Relaxed structures: ScTaO4

Hydrostatic pressure was applied to ScTaO4. The atoms and the lattice relaxed at each pressure.

ScTaO4 (P-4m2), at 2 GPa, relaxed in LDA (VASP):
{"group": "P-4m2", "cell": {"a": 3.454, "c": 5.055}, "sites": [["O", "2g", 0, 0.5, 0.2145], ["O", "2g", 0, 0.5, 0.6886], ["Sc", "1a", 0, 0, 0], ["Ta", "1c", 0.5, 0.5, 0.5]]}

ScTaO4 (P-4m2), at 4 GPa, relaxed in LDA (VASP):
{"group": "P-4m2", "cell": {"a": 3.446, "c": 5.033}, "sites": [["O", "2g", 0, 0.5, 0.2157], ["O", "2g", 0, 0.5, 0.6906], ["Sc", "1a", 0, 0, 0], ["Ta", "1c", 0.5, 0.5, 0.5]]}

ScTaO4 (P-4m2), at 8 GPa, relaxed in LDA (VASP) (doubtful):
{"group": "P-4m2", "cell": {"a": 3.432, "c": 4.993}, "sites": [["O", "2g", 0, 0.5, 0.2179], ["O", "2g", 0, 0.5, 0.6943], ["Sc", "1a", 0, 0, 0], ["Ta", "1c", 0.5, 0.5, 0.5]]}
